Relaxed structures: VFeF6

Biaxial strain was applied to VFeF6 in the (0001) plane. Positive strain is tensile. The atoms and the rest of the lattice relaxed, so that the only stress is the imposed one.

VFeF6 (R-3), spin-polarized, relaxed in PBEsol:
{"group": "R-3", "cell": {"a": 5.346, "c": 13.296}, "sites": [["F", "18f", 0.009, 0.5566, 0.2479], ["Fe", "3a", 0, 0, 0], ["V", "3b", 0, 0, 0.5]]}

VFeF6 (R-3), spin-polarized, relaxed in HSE06:
{"group": "R-3", "cell": {"a": 5.275, "c": 13.385}, "sites": [["F", "18f", 0.0005, 0.5794, 0.2501], ["Fe", "3a", 0, 0, 0], ["V", "3b", 0, 0, 0.5]]}

VFeF6 (R-3), spin-polarized, relaxed in HSE12:
{"group": "R-3", "cell": {"a": 5.281, "c": 13.352}, "sites": [["F", "18f", 0.0001, 0.5762, 0.2502], ["Fe", "3a", 0, 0, 0], ["V", "3b", 0, 0, 0.5]]}

VFeF6 (R-3), -2% biaxial strain in the (0001) plane, spin-polarized, relaxed in PBEsol:
{"group": "R-3", "cell": {"a": 5.239, "c": 13.376}, "sites": [["F", "18f", 0.009, 0.5807, 0.2478], ["Fe", "3a", 0, 0, 0], ["V", "3b", 0, 0, 0.5]]}

VFeF6 (R-3), -2% biaxial strain in the (0001) plane, spin-polarized, relaxed in r2SCAN (doubtful):
{"group": "R-3", "cell": {"a": 4.99, "c": 13.571}, "sites": [["F", "18f", 0.0035, 0.6241, 0.2494], ["Fe", "3a", 0, 0, 0], ["V", "3b", 0, 0, 0.5]]}

VFeF6 (R-3), -2% biaxial strain in the (0001) plane, spin-polarized, relaxed in HSE06:
{"group": "R-3", "cell": {"a": 5.169, "c": 13.504}, "sites": [["F", "18f", 0.0007, 0.5954, 0.2502], ["Fe", "3a", 0, 0, 0], ["V", "3b", 0, 0, 0.5]]}

VFeF6 (R-3), -2% biaxial strain in the (0001) plane, spin-polarized, relaxed in HSE12:
{"group": "R-3", "cell": {"a": 5.173, "c": 13.471}, "sites": [["F", "18f", 0.0002, 0.4074, 0.2502], ["Fe", "3a", 0, 0, 0], ["V", "3b", 0, 0, 0.5]]}

VFeF6 (R-3), -1% biaxial strain in the (0001) plane, spin-polarized, relaxed in PBEsol:
{"group": "R-3", "cell": {"a": 5.292, "c": 13.331}, "sites": [["F", "18f", 0.009, 0.5701, 0.2478], ["Fe", "3a", 0, 0, 0], ["V", "3b", 0, 0, 0.5]]}

VFeF6 (R-3), -1% biaxial strain in the (0001) plane, spin-polarized, relaxed in r2SCAN (doubtful):
{"group": "R-3", "cell": {"a": 5.041, "c": 13.498}, "sites": [["F", "18f", 0.0034, 0.6182, 0.2494], ["Fe", "3a", 0, 0, 0], ["V", "3b", 0, 0, 0.5]]}

VFeF6 (R-3), -1% biaxial strain in the (0001) plane, spin-polarized, relaxed in HSE06:
{"group": "R-3", "cell": {"a": 5.222, "c": 13.445}, "sites": [["F", "18f", 0.0006, 0.5877, 0.2502], ["Fe", "3a", 0, 0, 0], ["V", "3b", 0, 0, 0.5]]}

VFeF6 (R-3), -1% biaxial strain in the (0001) plane, spin-polarized, relaxed in HSE12:
{"group": "R-3", "cell": {"a": 5.226, "c": 13.411}, "sites": [["F", "18f", 0.0002, 0.585, 0.2502], ["Fe", "3a", 0, 0, 0], ["V", "3b", 0, 0, 0.5]]}

VFeF6 (R-3), +1% biaxial strain in the (0001) plane, spin-polarized, relaxed in PBEsol (doubtful):
{"group": "R-3", "cell": {"a": 5.399, "c": 13.265}, "sites": [["F", "18f", 0.009, 0.4699, 0.2479], ["Fe", "3a", 0, 0, 0], ["V", "3b", 0, 0, 0.5]]}

VFeF6 (R-3), +1% biaxial strain in the (0001) plane, spin-polarized, relaxed in r2SCAN (doubtful):
{"group": "R-3", "cell": {"a": 5.142, "c": 13.366}, "sites": [["F", "18f", 0.0035, 0.398, 0.2495], ["Fe", "3a", 0, 0, 0], ["V", "3b", 0, 0, 0.5]]}

VFeF6 (R-3), +1% biaxial strain in the (0001) plane, spin-polarized, relaxed in HSE06:
{"group": "R-3", "cell": {"a": 5.328, "c": 13.328}, "sites": [["F", "18f", 0.0004, 0.4294, 0.2501], ["Fe", "3a", 0, 0, 0], ["V", "3b", 0, 0, 0.5]]}

VFeF6 (R-3), +1% biaxial strain in the (0001) plane, spin-polarized, relaxed in HSE12:
{"group": "R-3", "cell": {"a": 5.331, "c": 13.3}, "sites": [["F", "18f", 0.0001, 0.4326, 0.7498], ["Fe", "3a", 0, 0, 0], ["V", "3b", 0, 0, 0.5]]}

VFeF6 (R-3), +2% biaxial strain in the (0001) plane, spin-polarized, relaxed in PBEsol (doubtful):
{"group": "R-3", "cell": {"a": 5.453, "c": 13.206}, "sites": [["F", "18f", 0.0091, 0.5059, 0.248], ["Fe", "3a", 0, 0, 0], ["V", "3b", 0, 0, 0.5]]}

VFeF6 (R-3), +2% biaxial strain in the (0001) plane, other dimensions held, spin-polarized, relaxed in PBEsol:
{"group": "R-3", "cell": {"a": 5.453, "c": 13.296}, "sites": [["F", "18f", 0.0091, 0.5098, 0.2478], ["Fe", "3a", 0, 0, 0], ["V", "3b", 0, 0, 0.5]]}

VFeF6 (R-3), +2% biaxial strain in the (0001) plane, other dimensions held, spin-polarized, relaxed in r2SCAN (doubtful):
{"group": "R-3", "cell": {"a": 5.193, "c": 13.432}, "sites": [["F", "18f", 0.0036, 0.4084, 0.2494], ["Fe", "3a", 0, 0, 0], ["V", "3b", 0, 0, 0.5]]}

VFeF6 (R-3), +2% biaxial strain in the (0001) plane, other dimensions held, spin-polarized, relaxed in HSE06 (doubtful: the cell's symmetry or starting geometry may have kept it from a lower structure):
{"group": "R-3", "cell": {"a": 5.38, "c": 13.386}, "sites": [["F", "18f", 0.0001, 0.5095, 0.2501], ["Fe", "3a", 0, 0, 0], ["V", "3b", 0, 0, 0.5]]}

VFeF6 (R-3), +2% biaxial strain in the (0001) plane, other dimensions held, spin-polarized, relaxed in HSE12 (doubtful: the cell's symmetry or starting geometry may have kept it from a lower structure):
{"group": "R-3", "cell": {"a": 5.384, "c": 13.357}, "sites": [["F", "18f", 0.0003, 0.5094, 0.7499], ["Fe", "3a", 0, 0, 0], ["V", "3b", 0, 0, 0.5]]}
